Relaxed structures: Zr4Al

In Zr4Al, every Zr atom was replaced by Ti, Hf or Ta. Each began in the structure of Zr4Al, and the atoms and the lattice relaxed within its symmetry.

Zr4Al (I4/m), relaxed in optB88-vdW (VASP):
{"group": "I4/m", "cell": {"a": 7.083, "c": 4.289}, "sites": [["Al", "2a", 0, 0, 0], ["Zr", "8h", 0.1092, 0.7011, 0.5]]}

Zr4Al (I4/m), relaxed in r2SCAN+D3(BJ) (our DFT code):
{"group": "I4/m", "cell": {"a": 7.046, "c": 4.286}, "sites": [["Al", "2a", 0, 0, 0], ["Zr", "8h", 0.1101, 0.7006, 0.5]]}

Zr4Al (I4/m), relaxed in r2SCAN-L (VASP):
{"group": "I4/m", "cell": {"a": 7.083, "c": 4.314}, "sites": [["Al", "2a", 0, 0, 0], ["Zr", "8h", 0.1093, 0.7012, 0.5]]}

Zr4Al (I4/m), relaxed in HSE06 (our DFT code):
{"group": "I4/m", "cell": {"a": 7.074, "c": 4.339}, "sites": [["Al", "2a", 0, 0, 0], ["Zr", "8h", 0.1119, 0.697, 0.5]]}

Zr4Al (I4/m), relaxed in HISS (our DFT code):
{"group": "I4/m", "cell": {"a": 7.091, "c": 4.362}, "sites": [["Al", "2a", 0, 0, 0], ["Zr", "8h", 0.1128, 0.6951, 0.5]]}

Ti4Al (I4/m), relaxed in r2SCAN (our DFT code):
{"group": "I4/m", "cell": {"a": 6.514, "c": 3.961}, "sites": [["Al", "2a", 0, 0, 0], ["Ti", "8h", 0.11, 0.6955, 0.5]]}

Ti4Al (I4/m), relaxed in PBEsol (our DFT code):
{"group": "I4/m", "cell": {"a": 6.453, "c": 3.924}, "sites": [["Al", "2a", 0, 0, 0], ["Ti", "8h", 0.1096, 0.6958, 0.5]]}

Ti4Al (I4/m), relaxed in optB88-vdW (VASP):
{"group": "I4/m", "cell": {"a": 6.498, "c": 3.951}, "sites": [["Al", "2a", 0, 0, 0], ["Ti", "8h", 0.1105, 0.6951, 0.5]]}

Ti4Al (I4/m), relaxed in r2SCAN+D3(BJ) (our DFT code):
{"group": "I4/m", "cell": {"a": 6.47, "c": 3.93}, "sites": [["Al", "2a", 0, 0, 0], ["Ti", "8h", 0.11, 0.6957, 0.5]]}

Ti4Al (I4/m), relaxed in r2SCAN-L (VASP):
{"group": "I4/m", "cell": {"a": 6.495, "c": 3.97}, "sites": [["Al", "2a", 0, 0, 0], ["Ti", "8h", 0.1095, 0.6964, 0.5]]}

Ti4Al (I4/m), relaxed in HSE06 (our DFT code):
{"group": "I4/m", "cell": {"a": 6.506, "c": 3.955}, "sites": [["Al", "2a", 0, 0, 0], ["Ti", "8h", 0.1106, 0.6932, 0.5]]}

Ti4Al (I4/m), relaxed in HISS (our DFT code):
{"group": "I4/m", "cell": {"a": 6.509, "c": 3.934}, "sites": [["Al", "2a", 0, 0, 0], ["Ti", "8h", 0.1114, 0.6913, 0.5]]}

Hf4Al (I4/m), relaxed in PBEsol (our DFT code):
{"group": "I4/m", "cell": {"a": 6.912, "c": 4.243}, "sites": [["Al", "2a", 0, 0, 0], ["Hf", "8h", 0.108, 0.6995, 0.5]]}

Hf4Al (I4/m), relaxed in optB88-vdW (VASP):
{"group": "I4/m", "cell": {"a": 6.969, "c": 4.28}, "sites": [["Al", "2a", 0, 0, 0], ["Hf", "8h", 0.1085, 0.6988, 0.5]]}

Hf4Al (I4/m), relaxed in r2SCAN+D3(BJ) (our DFT code):
{"group": "I4/m", "cell": {"a": 6.945, "c": 4.267}, "sites": [["Al", "2a", 0, 0, 0], ["Hf", "8h", 0.1086, 0.6986, 0.5]]}

Hf4Al (I4/m), relaxed in r2SCAN-L (VASP):
{"group": "I4/m", "cell": {"a": 6.974, "c": 4.288}, "sites": [["Al", "2a", 0, 0, 0], ["Hf", "8h", 0.1079, 0.699, 0.5]]}

Hf4Al (I4/m), relaxed in HSE06 (our DFT code):
{"group": "I4/m", "cell": {"a": 7.02, "c": 4.317}, "sites": [["Al", "2a", 0, 0, 0], ["Hf", "8h", 0.1099, 0.6953, 0.5]]}

Hf4Al (I4/m), relaxed in HISS (our DFT code):
{"group": "I4/m", "cell": {"a": 7.033, "c": 4.312}, "sites": [["Al", "2a", 0, 0, 0], ["Hf", "8h", 0.1116, 0.6922, 0.5]]}

Ta4Al (I4/m), relaxed in r2SCAN (our DFT code):
{"group": "I4/m", "cell": {"a": 7.16, "c": 3.475}, "sites": [["Al", "2a", 0, 0, 0], ["Ta", "8h", 0.0965, 0.6984, 0.5]]}

Ta4Al (I4/m), relaxed in PBEsol (our DFT code):
{"group": "I4/m", "cell": {"a": 7.123, "c": 3.443}, "sites": [["Al", "2a", 0, 0, 0], ["Ta", "8h", 0.0969, 0.6979, 0.5]]}

Ta4Al (I4/m), relaxed in optB88-vdW (VASP):
{"group": "I4/m", "cell": {"a": 7.171, "c": 3.489}, "sites": [["Al", "2a", 0, 0, 0], ["Ta", "8h", 0.0968, 0.6981, 0.5]]}

Ta4Al (I4/m), relaxed in r2SCAN+D3(BJ) (our DFT code):
{"group": "I4/m", "cell": {"a": 7.124, "c": 3.462}, "sites": [["Al", "2a", 0, 0, 0], ["Ta", "8h", 0.0967, 0.6988, 0.5]]}

Ta4Al (I4/m), relaxed in r2SCAN-L (VASP):
{"group": "I4/m", "cell": {"a": 7.155, "c": 3.493}, "sites": [["Al", "2a", 0, 0, 0], ["Ta", "8h", 0.0963, 0.6995, 0.5]]}

Ta4Al (I4/m), relaxed in HSE06 (our DFT code):
{"group": "I4/m", "cell": {"a": 7.181, "c": 3.465}, "sites": [["Al", "2a", 0, 0, 0], ["Ta", "8h", 0.0953, 0.6982, 0.5]]}

Ta4Al (I4/m), relaxed in HISS (our DFT code):
{"group": "I4/m", "cell": {"a": 7.163, "c": 3.464}, "sites": [["Al", "2a", 0, 0, 0], ["Ta", "8h", 0.0954, 0.6989, 0.5]]}

Ti4Al (I4/m), held on the lattice of Zr4Al, spin-polarized, relaxed in r2SCAN (our DFT code):
{"group": "I4/m", "cell": {"a": 7.086, "c": 4.317}, "sites": [["Al", "2a", 0, 0, 0], ["Ti", "8h", 0.1131, 0.6887, 0.5]]}

Ti4Al (I4/m), held on the lattice of Zr4Al, spin-polarized, relaxed in PBEsol (our DFT code):
{"group": "I4/m", "cell": {"a": 7.015, "c": 4.242}, "sites": [["Al", "2a", 0, 0, 0], ["Ti", "8h", 0.1136, 0.6841, 0.5]]}

Ti4Al (I4/m), held on the lattice of Zr4Al, spin-polarized, relaxed in optB88-vdW (VASP):
{"group": "I4/m", "cell": {"a": 7.083, "c": 4.288}, "sites": [["Al", "2a", 0, 0, 0], ["Ti", "8h", 0.1163, 0.6797, 0.5]]}

Ti4Al (I4/m), held on the lattice of Zr4Al, spin-polarized, relaxed in r2SCAN+D3(BJ) (our DFT code):
{"group": "I4/m", "cell": {"a": 7.046, "c": 4.286}, "sites": [["Al", "2a", 0, 0, 0], ["Ti", "8h", 0.1131, 0.6896, 0.5]]}

Ti4Al (I4/m), held on the lattice of Zr4Al, spin-polarized, relaxed in HSE06 (our DFT code):
{"group": "I4/m", "cell": {"a": 7.071, "c": 4.342}, "sites": [["Al", "2a", 0, 0, 0], ["Ti", "8h", 0.1129, 0.6823, 0.5]]}

Ti4Al (I4/m), held on the lattice of Zr4Al, spin-polarized, relaxed in HISS (our DFT code) (doubtful):
{"group": "I4/m", "cell": {"a": 7.091, "c": 4.362}, "sites": [["Al", "2a", 0, 0, 0], ["Ti", "8h", 0.1191, 0.6953, 0.5]]}
